Relaxed structures: RuPdO4

Films of RuPdO4 were cut with (010) or (100) faces. Each has the bulk's composition, and bare surfaces. Indices refer to the conventional cell of the ordered crystal (Cmmm). On the tetragonal axes of the simpler crystal in which Ru and Pd aren't told apart, (010) is of the type {110} and (100) is of the type {110}. The in-plane lattice was held at the bulk's, and all atoms relaxed.

RuPdO4 (Cmmm), relaxed in r2SCAN (VASP):
{"group": "Cmmm", "cell": {"a": 6.339, "b": 6.388, "c": 3.154}, "sites": [["O", "4h", 0.2033, 0, 0.5], ["O", "4i", 0, 0.3114, 0], ["Pd", "2a", 0, 0, 0], ["Ru", "2c", 0, 0.5, 0.5]]}

RuPdO4 (Cmmm), relaxed in PBEsol (VASP):
{"group": "Cmmm", "cell": {"a": 6.326, "b": 6.355, "c": 3.138}, "sites": [["O", "4h", 0.2029, 0, 0.5], ["O", "4i", 0, 0.312, 0], ["Pd", "2a", 0, 0, 0], ["Ru", "2c", 0, 0.5, 0.5]]}

The (010) surface of RuPdO4 (Cmmm), 9.5 Å film, relaxed in r2SCAN (VASP):
18
Lattice="3.1542 0 0 0 6.3388 0 0 0 21.7439" pbc="T T F"
O 0 0 6.475
O 1.577 1.916 7.487
O 1.577 4.423 7.487
Ru 1.577 0 7.597
Pd 0 3.169 7.583
O 0 0 8.842
O 0 3.169 9.708
Pd 0 0 10.872
O 1.577 1.274 10.872
Ru 1.577 3.169 10.872
O 1.577 5.065 10.872
O 0 3.169 12.036
O 0 0 12.902
Ru 1.577 0 14.147
Pd 0 3.169 14.161
O 1.577 1.916 14.257
O 1.577 4.423 14.257
O 0 0 15.269

The (010) surface of RuPdO4 (Cmmm), 9.5 Å film, relaxed in PBEsol (VASP):
18
Lattice="3.1383 0 0 0 6.3256 0 0 0 21.7439" pbc="T T F"
O 0 0 6.51
O 1.569 1.921 7.466
O 1.569 4.404 7.466
Ru 1.569 0 7.62
Pd 0 3.163 7.621
O 0 0 8.85
O 0 3.163 9.712
Pd 0 0 10.872
O 1.569 1.272 10.872
Ru 1.569 3.163 10.872
O 1.569 5.054 10.872
O 0 3.163 12.032
O 0 0 12.894
Ru 1.569 0 14.124
Pd 0 3.163 14.123
O 1.569 1.921 14.278
O 1.569 4.404 14.278
O 0 0 15.234

The (100) surface of RuPdO4 (Cmmm), 9.5 Å film, relaxed in r2SCAN (VASP):
18
Lattice="3.1542 0 0 0 6.389 0 0 0 21.8925" pbc="T T F"
O 1.577 3.194 6.532
O 0 1.181 7.653
Pd 0 3.194 7.747
O 0 5.208 7.653
Ru 1.577 0 7.824
O 1.577 3.194 9.051
O 1.577 0 9.633
Pd 0 0 10.946
O 0 1.992 10.946
Ru 1.577 3.194 10.946
O 0 4.397 10.946
O 1.577 0 12.259
O 1.577 3.194 12.841
Ru 1.577 0 14.069
Pd 0 3.194 14.145
O 0 1.181 14.239
O 0 5.208 14.239
O 1.577 3.194 15.36

The (100) surface of RuPdO4 (Cmmm), 9.5 Å film, relaxed in PBEsol (VASP):
18
Lattice="3.1383 0 0 0 6.3547 0 0 0 21.8925" pbc="T T F"
O 1.569 3.177 6.547
O 0 1.171 7.65
O 0 5.184 7.65
Ru 1.569 0 7.832
Pd 0 3.177 7.757
O 1.569 3.177 9.046
O 1.569 0 9.64
Pd 0 0 10.946
O 0 1.989 10.946
Ru 1.569 3.177 10.946
O 0 4.366 10.946
O 1.569 0 12.253
O 1.569 3.177 12.847
Ru 1.569 0 14.06
Pd 0 3.177 14.135
O 0 1.171 14.243
O 0 5.184 14.243
O 1.569 3.177 15.346
